Relaxed structures: ZrW2TiSi4

In ZrW2TiSi4, every W atom was replaced by Mo or Ta. Each began in the structure of ZrW2TiSi4, and the atoms and the lattice relaxed within its symmetry.

ZrW2TiSi4 (Pmm2), relaxed in PBEsol (CP2K):
{"group": "Pmm2", "cell": {"a": 2.993, "b": 8.022, "c": 5.155}, "sites": [["Si", "2g", 0, 0.2599, 0.6244], ["Si", "2h", 0.5, 0.2651, 0.1421], ["Ti", "1c", 0.5, 0, 0.4681], ["W", "1b", 0, 0.5, 0.9661], ["W", "1d", 0.5, 0.5, 0.4699], ["Zr", "1a", 0, 0, 0.969]]}
